Relaxed structures: CaZrO3

In CaZrO3, every Zr atom was replaced by Sn or Hf. Each began in the structure of CaZrO3, and the atoms and the lattice relaxed within its symmetry.

CaZrO3 (R3c), relaxed in HSE06 (our DFT code):
{"group": "R3c", "cell": {"a": 5.641, "c": 14.352}, "sites": [["Ca", "6a", 0, 0, 0.4987], ["O", "18b", 0.0763, 0.3474, 0.2932], ["Zr", "6a", 0, 0, 0.2237]]}

CaZrO3 (R3c), relaxed in PBEsol0 (our DFT code):
{"group": "R3c", "cell": {"a": 5.603, "c": 14.22}, "sites": [["Ca", "6a", 0, 0, 0.4986], ["O", "18b", 0.0757, 0.3485, 0.2933], ["Zr", "6a", 0, 0, 0.2237]]}

CaSnO3 (R3c), relaxed in HSE06 (our DFT code):
{"group": "R3c", "cell": {"a": 5.596, "c": 13.945}, "sites": [["Ca", "6a", 0, 0, 0.4934], ["O", "18b", 0.0799, 0.3463, 0.2957], ["Sn", "6a", 0, 0, 0.2218]]}

CaSnO3 (R3c), relaxed in PBEsol (our DFT code):
{"group": "R3c", "cell": {"a": 5.604, "c": 13.968}, "sites": [["Ca", "6a", 0, 0, 0.4952], ["O", "18b", 0.0765, 0.3492, 0.2948], ["Sn", "6a", 0, 0, 0.2226]]}

CaSnO3 (R3c), relaxed in r2SCAN (our DFT code):
{"group": "R3c", "cell": {"a": 5.61, "c": 13.91}, "sites": [["Ca", "6a", 0, 0, 0.4923], ["O", "18b", 0.0796, 0.3465, 0.2959], ["Sn", "6a", 0, 0, 0.222]]}

CaSnO3 (R3c), relaxed in PBEsol0 (our DFT code):
{"group": "R3c", "cell": {"a": 5.556, "c": 13.806}, "sites": [["Ca", "6a", 0, 0, 0.4929], ["O", "18b", 0.0799, 0.3466, 0.2958], ["Sn", "6a", 0, 0, 0.2219]]}

CaSnO3 (R3c), relaxed in LDA (SIESTA):
{"group": "R3c", "cell": {"a": 5.591, "c": 13.906}, "sites": [["Ca", "6a", 0, 0, 0.4965], ["O", "18b", 0.0735, 0.3532, 0.2938], ["Sn", "6a", 0, 0, 0.2242]]}

CaHfO3 (R3c), relaxed in HSE06 (our DFT code) (doubtful: two programs disagree under PBEsol):
{"group": "R3c", "cell": {"a": 5.627, "c": 14.264}, "sites": [["Ca", "6a", 0, 0, 0.497], ["Hf", "6a", 0, 0, 0.2227], ["O", "18b", 0.0784, 0.3467, 0.2941]]}

CaHfO3 (R3c), relaxed in LDA (Quantum ESPRESSO):
{"group": "R3c", "cell": {"a": 5.531, "c": 13.946}, "sites": [["Ca", "6a", 0, 0, 0.4966], ["Hf", "6a", 0, 0, 0.2231], ["O", "18b", 0.0778, 0.3481, 0.2941]]}

CaHfO3 (R3c), relaxed in PBEsol0 (our DFT code):
{"group": "R3c", "cell": {"a": 5.587, "c": 14.129}, "sites": [["Ca", "6a", 0, 0, 0.4969], ["Hf", "6a", 0, 0, 0.2229], ["O", "18b", 0.0779, 0.3475, 0.2941]]}
